Relaxed structures: HfPd2P2

One point defect at a time was put into HfPd2P2: Hf-on-P antisite; Pd vacancy. The perfect cell has 30 atoms. Its lattice was held, and the atoms relaxed.

HfPd2P2 (P-3m1), relaxed in PBEsol (Quantum ESPRESSO):
{"group": "P-3m1", "cell": {"a": 3.89, "c": 6.104}, "sites": [["Hf", "1a", 0, 0, 0], ["P", "2d", "1/3", "2/3", 0.7626], ["Pd", "2d", "1/3", "2/3", 0.3553]]}

A neutral Hf-on-P antisite in HfPd2P2 (P-3m1), 30-atom cell, relaxed in r2SCAN (VASP):
{"group": "P31m", "cell": {"a": 6.752, "c": 12.407}, "sites": [["Hf", "1a", 0, 0, 0.5617], ["Hf", "3c", 0, 0.3369, 0.0016], ["Hf", "3c", 0, 0.4051, 0.4979], ["P", "1a", 0, 0, 0.1101], ["P", "2b", "1/3", "2/3", 0.1201], ["P", "2b", "1/3", "2/3", 0.6287], ["P", "3c", 0, 0.672, 0.8829], ["P", "3c", 0, 0.7079, 0.3957], ["Pd", "1a", 0, 0, 0.2989], ["Pd", "1a", 0, 0, 0.8262], ["Pd", "2b", "1/3", "2/3", 0.3218], ["Pd", "2b", "1/3", "2/3", 0.8288], ["Pd", "3c", 0, 0.661, 0.175], ["Pd", "3c", 0, 0.6774, 0.6817]]}

A neutral Hf-on-P antisite in HfPd2P2 (P-3m1), 30-atom cell, relaxed in PBEsol (Quantum ESPRESSO):
{"group": "P31m", "cell": {"a": 6.738, "c": 12.208}, "sites": [["Hf", "1a", 0, 0, 0.5614], ["Hf", "3c", 0, 0.3378, 0.0018], ["Hf", "3c", 0, 0.4027, 0.4976], ["P", "1a", 0, 0, 0.1095], ["P", "2b", "1/3", "2/3", 0.1208], ["P", "2b", "1/3", "2/3", 0.6295], ["P", "3c", 0, 0.6724, 0.8826], ["P", "3c", 0, 0.7063, 0.3938], ["Pd", "1a", 0, 0, 0.2996], ["Pd", "1a", 0, 0, 0.8257], ["Pd", "2b", "1/3", "2/3", 0.3217], ["Pd", "2b", "1/3", "2/3", 0.8296], ["Pd", "3c", 0, 0.6618, 0.1758], ["Pd", "3c", 0, 0.6763, 0.682]]}

A neutral Pd vacancy in HfPd2P2 (P-3m1), 30-atom cell, relaxed in r2SCAN (VASP):
{"group": "P31m", "cell": {"a": 6.752, "c": 12.407}, "sites": [["Hf", "3c", 0, 0.328, 0.5016], ["Hf", "3c", 0, 0.3344, 0.9974], ["P", "1a", 0, 0, 0.114], ["P", "1a", 0, 0, 0.6202], ["P", "2b", "1/3", "2/3", 0.1173], ["P", "2b", "1/3", "2/3", 0.6225], ["P", "3c", 0, 0.6673, 0.3828], ["P", "3c", 0, 0.6829, 0.8781], ["Pd", "1a", 0, 0, 0.3183], ["Pd", "2b", "1/3", "2/3", 0.3228], ["Pd", "2b", "1/3", "2/3", 0.8261], ["Pd", "3c", 0, 0.6668, 0.1771], ["Pd", "3c", 0, 0.6689, 0.6787]]}

A neutral Pd vacancy in HfPd2P2 (P-3m1), 30-atom cell, relaxed in PBEsol (Quantum ESPRESSO):
{"group": "P31m", "cell": {"a": 6.738, "c": 12.208}, "sites": [["Hf", "3c", 0, 0.3282, 0.5017], ["Hf", "3c", 0, 0.3362, 0.998], ["P", "1a", 0, 0, 0.1139], ["P", "1a", 0, 0, 0.6231], ["P", "2b", "1/3", "2/3", 0.1181], ["P", "2b", "1/3", "2/3", 0.6228], ["P", "3c", 0, 0.667, 0.3823], ["P", "3c", 0, 0.688, 0.8765], ["Pd", "1a", 0, 0, 0.3192], ["Pd", "2b", "1/3", "2/3", 0.3232], ["Pd", "2b", "1/3", "2/3", 0.8268], ["Pd", "3c", 0, 0.6674, 0.1772], ["Pd", "3c", 0, 0.668, 0.6776]]}
